Relaxed structures: NaBiF6

Films of NaBiF6 with (001) faces were cut to different thicknesses. Each has the bulk's composition, and bare surfaces. The in-plane lattice was held at the bulk's, and all atoms relaxed.

NaBiF6 (Fm-3m), relaxed in PBEsol (VASP):
{"group": "Fm-3m", "cell": {"a": 8.605}, "sites": [["Bi", "4a", 0, 0, 0], ["F", "24e", 0, 0, 0.234], ["Na", "4b", 0, 0, 0.5]]}

The (001) surface of NaBiF6 (Fm-3m), 4.3 Å film, relaxed in r2SCAN (VASP) (doubtful):
8
Lattice="6.0164 0 0 0 6.0164 0 0 0 17.0312" pbc="T T F"
F 3.008 3.008 6.534
Na 0 0 8.516
F 1.573 1.573 8.516
F 4.443 1.573 8.516
Bi 3.008 3.008 8.516
F 1.573 4.443 8.516
F 4.443 4.443 8.516
F 3.008 3.008 10.497

The (001) surface of NaBiF6 (Fm-3m), 4.3 Å film, relaxed in PBEsol (VASP):
8
Lattice="6.0844 0 0 0 6.0844 0 0 0 17.0312" pbc="T T F"
F 3.042 3.042 6.527
Na 0 0 8.516
F 1.602 1.602 8.516
F 4.483 1.602 8.516
Bi 3.042 3.042 8.516
F 1.602 4.483 8.516
F 4.483 4.483 8.516
F 3.042 3.042 10.505

The (001) surface of NaBiF6 (Fm-3m), 8.6 Å film, relaxed in r2SCAN (VASP):
16
Lattice="6.0164 0 0 0 6.0164 0 0 0 21.3516" pbc="T T F"
F 3.008 3.008 6.413
F 1.581 1.581 8.443
F 4.435 1.581 8.443
Bi 3.008 3.008 8.392
F 1.581 4.435 8.443
F 4.435 4.435 8.443
Na 0 0 8.708
F 3.008 3.008 10.407
F 0 0 10.944
Na 3.008 3.008 12.644
F 1.427 1.427 12.908
F 4.589 1.427 12.908
F 1.427 4.589 12.908
F 4.589 4.589 12.908
Bi 0 0 12.959
F 0 0 14.939

The (001) surface of NaBiF6 (Fm-3m), 8.6 Å film, relaxed in PBEsol (VASP):
16
Lattice="6.0844 0 0 0 6.0844 0 0 0 21.3516" pbc="T T F"
F 3.042 3.042 6.36
Bi 3.042 3.042 8.346
F 1.61 1.61 8.399
F 4.474 1.61 8.399
F 1.61 4.474 8.399
F 4.474 4.474 8.399
Na 0 0 8.718
F 3.042 3.042 10.369
F 0 0 10.983
Na 3.042 3.042 12.634
Bi 0 0 13.006
F 1.432 1.432 12.952
F 4.652 1.432 12.952
F 1.432 4.652 12.952
F 4.652 4.652 12.952
F 0 0 14.991

The (001) surface of NaBiF6 (Fm-3m), 13.0 Å film, relaxed in r2SCAN (VASP):
24
Lattice="6.0164 0 0 0 6.0164 0 0 0 25.6721" pbc="T T F"
F 3.008 3.008 6.526
F 1.581 1.581 8.535
F 4.435 1.581 8.535
Bi 3.008 3.008 8.508
F 1.581 4.435 8.535
F 4.435 4.435 8.535
Na 0 0 8.62
F 3.008 3.008 10.52
F 0 0 10.831
Bi 0 0 12.836
F 1.419 1.419 12.836
F 4.597 1.419 12.836
Na 3.008 3.008 12.836
F 1.419 4.597 12.836
F 4.597 4.597 12.836
F 0 0 14.841
F 3.008 3.008 15.152
Na 0 0 17.052
F 1.581 1.581 17.137
F 4.435 1.581 17.137
F 1.581 4.435 17.137
F 4.435 4.435 17.137
Bi 3.008 3.008 17.164
F 3.008 3.008 19.146

The (001) surface of NaBiF6 (Fm-3m), 13.0 Å film, relaxed in PBEsol (VASP):
24
Lattice="6.0844 0 0 0 6.0844 0 0 0 25.6721" pbc="T T F"
F 3.042 3.042 6.433
F 1.61 1.61 8.449
F 4.475 1.61 8.449
Bi 3.042 3.042 8.421
F 1.61 4.475 8.449
F 4.475 4.475 8.449
Na 0 0 8.579
F 3.042 3.042 10.441
F 0 0 10.825
Bi 0 0 12.836
F 1.424 1.424 12.836
F 4.661 1.424 12.836
Na 3.042 3.042 12.836
F 1.424 4.661 12.836
F 4.661 4.661 12.836
F 0 0 14.847
F 3.042 3.042 15.231
Na 0 0 17.093
F 1.61 1.61 17.223
F 4.475 1.61 17.223
F 1.61 4.475 17.223
F 4.475 4.475 17.223
Bi 3.042 3.042 17.251
F 3.042 3.042 19.239
